Crystal record: GdCdBi2 (P6/mmm)

The starting structure is that of LaGaBi2 (P6/mmm), with La replaced by Gd, and Ga replaced by Cd.

VASP relaxed the atoms and the lattice in PBE+U, with PBE PAW potentials (Cd, Gd, Bi), a 520 eV cutoff, Gaussian smearing of 0.1 eV, U = 6 eV on Gd f and 2×2×6 k-points along the computed cell's own vectors. The spins are collinear and spin–orbit coupling is left out, so no moment has an orbital part. An atom's moment is the part within a sphere round it, so the atoms' moments needn't add up to the cell's. In a test, a search of spin orders like the one below ended with antiparallel spins for three in four known antiferromagnets, and with parallel ones for seven in eight ferromagnets.

Computing times, on virtual CPUs of a shared Intel Xeon server
Method | k-points | Work | Runs | Total CPU time
PBE+U (VASP) | 2×2×6 | 1 cell of 24 atoms, relaxed | 6 | 18 h
A total includes any relaxation, mostly from another method's geometry, and further runs for band edges, spin states, other properties or references, whose cells and meshes can differ.

A machine-learned potential finds that the relaxed structure, once disturbed, distorts and gains about 26 meV per atom or more. The PBE+U formation energy is against the pure elements, each relaxed by the same method, and has no fitted corrections. In a test on known compounds, such values lay typically 0.05 eV per atom from measured enthalpies, and over 0.18 in one case of ten. It doesn't show whether the crystal is stable against other compounds.

Property | Method and value
Net spin moment of the 24-atom cell | PBE+U gives 0.00 μB
Formation energy | PBE+U gives −0.330 eV/atom
Volume | PBE+U gives 30.68 Å³ per atom

In PBE+U the state given has antiparallel spins that cancel, and no gap or one of under 0.1 eV. Its spins started with sizes of 7 μB on Gd. The crystal was first relaxed from a start with parallel spins, and two other patterns of signs were then tried at that geometry. The lower lay 6 meV per atom of Gd below the first state, so it was relaxed in its turn and is the one given. The first had parallel spins, with a net moment of 43.15 μB for this cell. So small a difference leaves the true order open. The relaxation kept the symmetry of the atoms and their starting spins. Any distortions of under 0.02 Å were then averaged out.

The crystal is hexagonal (P6/mmm). Its 24-atom cell in extended XYZ format, in Å:
24
Lattice="13.8334 0 0 -6.9167 11.9801 0 0 0 4.4432" pbc="T T T"
Cd 11.126 0 2.222
Cd -5.563 9.635 2.222
Cd 1.354 2.345 2.222
Cd 2.708 0 2.222
Cd -1.354 2.345 2.222
Cd 5.563 9.635 2.222
Gd 0 5.556 2.222
Gd 2.105 9.202 2.222
Gd -2.105 9.202 2.222
Gd 6.917 6.425 2.222
Gd 9.022 2.778 2.222
Gd 4.811 2.778 2.222
Bi 9.199 0 0
Bi -4.6 7.967 0
Bi 2.317 4.013 0
Bi 4.634 0 0
Bi -2.317 4.013 0
Bi 4.6 7.967 0
Bi 6.917 0 2.222
Bi -3.458 5.99 2.222
Bi 3.458 5.99 2.222
Bi 0 7.987 0
Bi 6.917 3.993 0
Bi 0 0 0

Spin moments in μB, in the same order of atoms:
PBE+U: 0.00 0.00 0.00 0.00 0.00 0.00 6.96 6.96 6.96 −6.96 −6.96 −6.96 0.00 0.00 0.00 0.00 0.00 0.00 0.00 0.00 0.00 −0.10 0.10 0.00